Relaxed structures: Sn3S5Se

Biaxial strain was applied to Sn3S5Se in the (0001) plane. Positive strain is tensile. The atoms and the rest of the lattice relaxed, so that the only stress is the imposed one.

Sn3S5Se (P3m1), +0.75% biaxial strain in the (0001) plane, relaxed in PBE+D3(BJ) (VASP):
{"group": "P3m1", "cell": {"a": 3.724, "c": 17.381}, "sites": [["S", "1b", "1/3", "2/3", 0.0831], ["S", "1b", "1/3", "2/3", 0.7543], ["S", "1c", "2/3", "1/3", 0.243], ["S", "1c", "2/3", "1/3", 0.5864], ["S", "1c", "2/3", "1/3", 0.9153], ["Se", "1b", "1/3", "2/3", 0.4208], ["Sn", "1a", 0, 0, 0.3274], ["Sn", "1a", 0, 0, 0.6705], ["Sn", "1a", 0, 0, 0.9993]]}

Sn3S5Se (P3m1), +1.5% biaxial strain in the (0001) plane, relaxed in PBE+D3(BJ) (VASP):
{"group": "P3m1", "cell": {"a": 3.752, "c": 17.248}, "sites": [["S", "1b", "1/3", "2/3", 0.0831], ["S", "1b", "1/3", "2/3", 0.7545], ["S", "1c", "2/3", "1/3", 0.2428], ["S", "1c", "2/3", "1/3", 0.5864], ["S", "1c", "2/3", "1/3", 0.9152], ["Se", "1b", "1/3", "2/3", 0.4209], ["Sn", "1a", 0, 0, 0.3273], ["Sn", "1a", 0, 0, 0.6706], ["Sn", "1a", 0, 0, 0.9993]]}

Sn3S5Se (P3m1), +1.5% biaxial strain in the (0001) plane, other dimensions held, relaxed in PBE+D3(BJ) (VASP):
{"group": "P3m1", "cell": {"a": 3.752, "c": 17.506}, "sites": [["S", "1b", "1/3", "2/3", 0.0821], ["S", "1b", "1/3", "2/3", 0.7531], ["S", "1c", "2/3", "1/3", 0.2441], ["S", "1c", "2/3", "1/3", 0.5873], ["S", "1c", "2/3", "1/3", 0.9163], ["Se", "1b", "1/3", "2/3", 0.4199], ["Sn", "1a", 0, 0, 0.3275], ["Sn", "1a", 0, 0, 0.6704], ["Sn", "1a", 0, 0, 0.9993]]}
